CaZrO2Cl2 (P4mm)

The starting structure is that of LaOI (P4/nmm), with I replaced by Cl and La replaced by equal parts of Ca and Zr in one ordered arrangement.

How was it computed?
We optimised the atoms and lattice with plane-wave PBE+D3(BJ) in our DFT code, keeping the symmetry. We then ran the hybrid B3LYP (VASP) on the result. For comparison we relaxed it with the machine-learned potential SevenNet-0+D3(BJ).

Computing times, on virtual CPUs of a shared Intel Xeon (Granite Rapids) server
Method | k-points | One run
PBE+D3(BJ) (our DFT code) | 7×7×3 | 6.5 s on 1 CPU
r2SCAN (VASP) | 7×7×3 | not given
B3LYP (VASP) | 4×4×2 | not given
SevenNet-0+D3(BJ) | n/a | under 1 s on 1 CPU
One run is the wall time to compute the 6-atom cell from scratch, at fixed geometry with those k-points, plus any analysis of its bands, orbitals and charges, which differs between methods.

A machine-learned potential finds that this structure, once disturbed, distorts and gains at least 59 meV per atom.

What does the calculation predict?
Property | Method and value
Band gap (eV) | PBE+D3(BJ) gives 2.40, B3LYP gives 4.21
Formation energy (eV/atom) | PBE+D3(BJ) gives −2.844, SevenNet-0+D3(BJ) gives −2.861
Volume per atom (Å³) | PBE+D3(BJ) gives 16.55, SevenNet-0+D3(BJ) gives 15.82
Bulk modulus (GPa) | SevenNet-0+D3(BJ) gives 50
Harmonic-mean electron mass (m_e) | PBE+D3(BJ) gives 1.159

In PBE+D3(BJ) the gap is direct; the valence edge is mainly O p; the conduction edge is mainly Zr d.

What is known of its stability?
At 0 K, PBE+D3(BJ) finds it unstable, with imaginary vibration at the zone centre (down to 37i cm⁻¹).

Where are the atoms?
The crystal is tetragonal (P4mm). Its primitive cell in extended XYZ format, in Å:
6
Lattice="3.6842 0 0 0 3.6842 0 0 0 7.3147" pbc="T T T"
O 0 1.842 7.181
O 1.842 0 7.181
Cl 1.842 1.842 4.725
Cl 0 0 2.539
Ca 1.842 1.842 1.337
Zr 0 0 6.296

Zr has 4 Cl at 3.04 and 4 O at 2.04 Å.